Computed properties of Mg2PbSnSe4 (P2/m)

Mg2PbSnSe4 was built from Mg2PbSnS4 (P2/m; itself made from PbS by substitution) by replacing S by Se.

How was it computed?
The geometry is from PBEsol (our DFT code, 420 eV cutoff) under symmetry constraints. Values from the hybrid HSE06 (our DFT code) follow a separate relaxation.

Computing times, on virtual CPUs of a shared AMD EPYC server
Method | k-points | One run
PBEsol (our DFT code) | 4×6×4 | 31 s on 1 CPU
r2SCAN (our DFT code) | 4×6×4 | 54 s on 1 CPU
TASK (VASP) | 4×6×4 | not given
M08-HX (VASP) | 2×4×2 | not given
HSE06 (our DFT code) | 3×4×3 | 67 s on 1 CPU
One run is the wall time to compute the 8-atom cell from scratch, at fixed geometry with those k-points, plus any analysis of its bands, orbitals and charges, which differs between methods. Semilocal runs correct the energies, forces and stresses of HSE06 (our DFT code) for a coarse k-mesh, and a single run's time leaves them out.

Spin-orbit coupling is left out of the properties listed below, though the crystal holds Pb. For the thermal conductivity, force constants were fitted to randomly displaced supercells, with k-meshes of their own, for the phonons' Boltzmann equation with three-phonon, four-phonon and isotope scattering. The crystal is perfect, ordered and at its 0 K volume, and conduction and scattering by electrons are left out. With PBEsol, half of about 90 measured crystals came within a fifth and nine in ten within a factor of 1.7, not counting the softest and most anharmonic, for which no value is given. Heat that tunnels between modes is added, by Wigner's formula. A random alloy can conduct several times less than an ordered one, and tens of times less if its masses differ widely. The HSE06 k-mesh is coarse, which can put its gap about 0.1 eV off.

Where are the atoms?
The crystal is monoclinic (P2/m). Its primitive cell in JSON:
{"lattice_angstrom": [[7.1164, 0.0, 0.0297], [0.0, 4.0631, 0.0], [-2.3442, 0.0, 6.6306]], "species": ["Mg", "Mg", "Se", "Se", "Se", "Se", "Sn", "Pb"], "fractional": [[0.0, 0.0, 0.0], [0.0, 0.5, 0.5], [0.2207, 0.0, 0.7432], [0.218, 0.5, 0.2364], [0.782, 0.5, 0.7636], [0.7793, 0.0, 0.2568], [0.5, 0.5, 0.0], [0.5, 0.0, 0.5]]}

What does the calculation predict?
Property | PBEsol | HSE06
Band gap (eV) | 0.43 | 0.95
Formation energy (eV/atom) | −0.832 | −0.900
Volume per atom (Å³) | 24.00 | 24.49
Mean lattice thermal conductivity at 300 K (W/(m K)) | 1.46 | n/a

In PBEsol the gap is nearly direct; the valence edge is mainly Se p; the conduction edge is mainly Sn p and Mg s. M08-HX typically makes a semiconductor's gap 2.1 eV too wide. The hybrid M08-HX in the program VASP disagrees on the band gap, giving 2.95 eV. TASK in the program VASP disagrees on the band gap, giving 1.38 eV.

What is known of its stability?
At 0 K, PBEsol finds no imaginary vibration at the zone centre.